Relaxed structures: ZrTi3O8

In ZrTi3O8, a fraction x of the Ti atoms was replaced by Hf. Every composition used one cell of 12 atoms with 3 of these sites, and the atoms and the lattice relaxed.

ZrHfTi2O8 (Pm), relaxed in LDA (VASP):
{"group": "Pm", "cell": {"a": 6.194, "b": 3.857, "c": 9.203, "beta": 90.03}, "sites": [["Hf", "1a", 0.5001, 0, 0.138], ["O", "1a", 0.2405, 0, 0.2545], ["O", "1a", 0.4994, 0, 0.9127], ["O", "1a", 0.7606, 0, 0.2539], ["O", "1a", 0.9979, 0, 0.5745], ["O", "1b", 0.0009, 0.5, 0.4091], ["O", "1b", 0.2616, 0.5, 0.7564], ["O", "1b", 0.5001, 0.5, 0.0788], ["O", "1b", 0.739, 0.5, 0.7576], ["Ti", "1a", 0.0003, 0, 0.3613], ["Ti", "1b", 0.4999, 0.5, 0.8651], ["Zr", "1b", 0.9997, 0.5, 0.6382]]}

ZrHf2TiO8 (Pm), relaxed in LDA (VASP):
{"group": "Pm", "cell": {"a": 6.297, "b": 3.905, "c": 9.378, "beta": 90.01}, "sites": [["Hf", "1a", 0.0007, 0, 0.3505], ["Hf", "1b", 0.4993, 0.5, 0.8746], ["O", "1a", 0.2609, 0, 0.2407], ["O", "1a", 0.4998, 0, 0.9307], ["O", "1a", 0.7412, 0, 0.2401], ["O", "1a", 0.9997, 0, 0.5721], ["O", "1b", 0.0007, 0.5, 0.4074], ["O", "1b", 0.2485, 0.5, 0.7572], ["O", "1b", 0.5005, 0.5, 0.0951], ["O", "1b", 0.7487, 0.5, 0.7558], ["Ti", "1a", 0.5007, 0, 0.1385], ["Zr", "1b", 0.9993, 0.5, 0.6373]]}

ZrHf3O8 (Pmm2), relaxed in LDA (VASP):
{"group": "Pmm2", "cell": {"a": 3.948, "b": 6.403, "c": 9.569}, "sites": [["Hf", "1a", 0, 0, 0.3607], ["Hf", "1b", 0, 0.5, 0.1382], ["Hf", "1d", 0.5, 0.5, 0.8642], ["O", "1a", 0, 0, 0.5786], ["O", "1b", 0, 0.5, 0.9194], ["O", "1c", 0.5, 0, 0.4158], ["O", "1d", 0.5, 0.5, 0.0823], ["O", "2g", 0, 0.2503, 0.2494], ["O", "2h", 0.5, 0.2511, 0.7518], ["Zr", "1c", 0.5, 0, 0.6384]]}
